Relaxed structures: LiScI4

In LiScI4, every I atom was replaced by Cl or Br. Each began in the structure of LiScI4, and the atoms and the lattice relaxed within its symmetry.

LiScI4 (P2/m), relaxed in LDA (VASP):
{"group": "P2/m", "cell": {"a": 7.023, "b": 4.051, "c": 7.038, "beta": 108.8}, "sites": [["I", "2m", 0.257, 0, 0.7458], ["I", "2n", 0.2517, 0.5, 0.2411], ["Li", "1a", 0, 0, 0], ["Sc", "1e", 0.5, 0.5, 0]]}

LiScCl4 (P2/m), relaxed in rVV10 (our DFT code):
{"group": "P2/m", "cell": {"a": 6.124, "b": 3.7, "c": 6.356, "beta": 109.41}, "sites": [["Cl", "2m", 0.2498, 0, 0.7352], ["Cl", "2n", 0.2291, 0.5, 0.2485], ["Li", "1a", 0, 0, 0], ["Sc", "1f", 0, 0.5, 0.5]]}

LiScCl4 (P2/m), relaxed in r2SCAN+D3(BJ) (our DFT code):
{"group": "P2/m", "cell": {"a": 6.154, "b": 3.675, "c": 6.316, "beta": 109.14}, "sites": [["Cl", "2m", 0.2453, 0, 0.7335], ["Cl", "2n", 0.2263, 0.5, 0.2483], ["Li", "1a", 0, 0, 0], ["Sc", "1f", 0, 0.5, 0.5]]}

LiScCl4 (P2/m), relaxed in optB88-vdW (SIESTA):
{"group": "P2/m", "cell": {"a": 6.147, "b": 3.702, "c": 6.37, "beta": 109.23}, "sites": [["Cl", "2m", 0.2478, 0, 0.7332], ["Cl", "2n", 0.2292, 0.5, 0.2506], ["Li", "1a", 0, 0, 0], ["Sc", "1f", 0, 0.5, 0.5]]}

LiScBr4 (P2/m), relaxed in rVV10 (our DFT code):
{"group": "P2/m", "cell": {"a": 6.575, "b": 3.887, "c": 6.7, "beta": 109.05}, "sites": [["Br", "2m", 0.2531, 0, 0.7388], ["Br", "2n", 0.2353, 0.5, 0.2507], ["Li", "1a", 0, 0, 0], ["Sc", "1f", 0, 0.5, 0.5]]}

LiScBr4 (P2/m), relaxed in r2SCAN+D3(BJ) (our DFT code):
{"group": "P2/m", "cell": {"a": 6.608, "b": 3.857, "c": 6.658, "beta": 108.75}, "sites": [["Br", "2m", 0.2476, 0, 0.7361], ["Br", "2n", 0.231, 0.5, 0.2502], ["Li", "1a", 0, 0, 0], ["Sc", "1f", 0, 0.5, 0.5]]}

LiScBr4 (P2/m), relaxed in LDA (VASP):
{"group": "P2/m", "cell": {"a": 6.425, "b": 3.772, "c": 6.49, "beta": 108.7}, "sites": [["Br", "2m", 0.2528, 0, 0.7397], ["Br", "2n", 0.2368, 0.5, 0.2486], ["Li", "1a", 0, 0, 0], ["Sc", "1f", 0, 0.5, 0.5]]}

LiScBr4 (P2/m), relaxed in optB88-vdW (SIESTA):
{"group": "P2/m", "cell": {"a": 6.631, "b": 3.887, "c": 6.704, "beta": 108.61}, "sites": [["Br", "2m", 0.249, 0, 0.7361], ["Br", "2n", 0.2339, 0.5, 0.2519], ["Li", "1a", 0, 0, 0], ["Sc", "1f", 0, 0.5, 0.5]]}
